Crystal record: Sn3PtS4Se2Te2 (P1)

This crystal was modelled from Pt2S2SeTe (Cm; itself made from PtSSe by substitution) by replacing 75% of the Pt by Sn in an ordered pattern.

Method
r2SCAN+D3(BJ): meta-GGA DFT, gave the structure
HSE06+D3(BJ): hybrid DFT, relaxed for itself

Computing times, on virtual CPUs of a shared AMD EPYC server
Method | k-points | One run
r2SCAN+D3(BJ) | 6×6×4 | 3.6 min on 2 CPUs
HSE06+D3(BJ) | 6×6×4 | 2.4 min on 8 CPUs
One run is the wall time to compute the 12-atom cell from scratch, at fixed geometry with those k-points, plus any analysis of its bands, orbitals and charges, which differs between methods.

Spin-orbit coupling is left out of the properties listed below, though the crystal holds Pt and Te. The formation energy's elemental references include the S8 molecule. HSE06+D3(BJ): In tests on layered crystals, this functional made a layer's own lattice about 1% too small, and put the layers about 3% too close.

Structure
The crystal is triclinic (P1). Its primitive cell in extended XYZ format, in Å:
12
Lattice="-3.5759 -1.8936 -5.813 -6.9655 -1.892 -0.2271 0.004 7.5493 0.0049" pbc="T T T"
S -5.299 -0.012 -0.287
S -5.062 3.773 -0.381
S -3.436 5.762 -3.252
S -3.435 1.774 -3.288
Se -6.574 3.769 -3.747
Se -6.394 -0.001 -3.866
Te -1.446 0.121 -0.786
Te -1.427 3.65 -0.805
Sn -5.726 5.66 -2.053
Sn -5.715 1.88 -2.051
Sn -4.051 3.771 -4.794
Pt -4.116 -0.006 -4.858

Properties
Band gap (eV): r2SCAN+D3(BJ) gives 0.88, HSE06+D3(BJ) gives 1.05
Formation energy (eV/atom): r2SCAN+D3(BJ) gives −0.438, HSE06+D3(BJ) gives −0.452
Volume per atom (Å³): r2SCAN+D3(BJ) gives 24.96, HSE06+D3(BJ) gives 23.28

In r2SCAN+D3(BJ) the gap is indirect; the valence edge is mainly Te p and S p. rVV10 in a DFT program disagrees on the band gap, giving 0.39 eV.

Stability
At 0 K, r2SCAN+D3(BJ) finds no imaginary vibration at the zone centre. Its r2SCAN+D3(BJ) energy of mixing from Pt2S2SeTe and Sn2S2SeTe in the Cm structure is −36 meV/atom.